Na2AgTlBr3Cl3 (P1)

Na2AgTlBr3Cl3 was modelled from Na2AgTlCl6 (R3) by replacing 50% of the Cl by Br in an ordered pattern.

We optimised the atoms and lattice with plane-wave r2SCAN in our DFT code. For comparison we relaxed it with PBEsol (our DFT code).

Computing times, on virtual CPUs of a shared AMD EPYC server
Method | k-points | One run
r2SCAN (our DFT code) | 5×5×5 | 3.1 min on 1 CPU
PBEsol (our DFT code) | 5×5×5 | 1.7 min on 1 CPU
r2SCAN+SOC (our DFT code) | 5×5×5 | 3.1 min on 2 CPUs
One run is the wall time to compute the 10-atom cell from scratch, at fixed geometry with those k-points, plus any analysis of its bands, orbitals and charges, which differs between methods.

Spin-orbit coupling is left out of the properties listed below, though the crystal holds Tl. The formation energy's elemental references include the Br2 molecule.

The crystal is triclinic (P1). Its primitive cell in JSON:
{"lattice_angstrom": [[3.5172, 2.1668, 6.3605], [-3.4714, 2.1432, 6.3423], [0.0018, -4.0497, 6.2705]], "species": ["Na", "Na", "Br", "Br", "Br", "Cl", "Cl", "Cl", "Ag", "Tl"], "fractional": [[0.9876, 0.0163, 0.9757], [0.5144, 0.4907, 0.5155], [0.4168, 0.079, 0.6975], [0.0826, 0.7108, 0.4059], [0.5683, 0.9324, 0.182], [0.6824, 0.4052, 0.097], [0.9396, 0.2029, 0.5557], [0.1908, 0.5768, 0.9295], [0.8085, 0.7594, 0.8233], [0.2981, 0.3153, 0.3068]]}

At 0 K, r2SCAN finds no imaginary vibration at the zone centre. Its r2SCAN energy of mixing from Na2AgTlCl6 and Na2AgTlBr6 in the R3 structure is +5 meV/atom.

Band gap (eV): r2SCAN gives 0.87, PBEsol gives 0.38
Formation energy (eV/atom): r2SCAN gives −1.236, PBEsol gives −1.065
Volume per atom (Å³): r2SCAN gives 27.42, PBEsol gives 26.79
Bulk modulus (GPa): PBEsol gives 26

In r2SCAN the gap is direct; the valence edge is mainly Br p and Ag d. GAM in the program VASP has no result, as its relaxation didn't settle in 14 steps. Local-orbital LDA in the program CP2K has no result, as its relaxation didn't settle in 14 steps.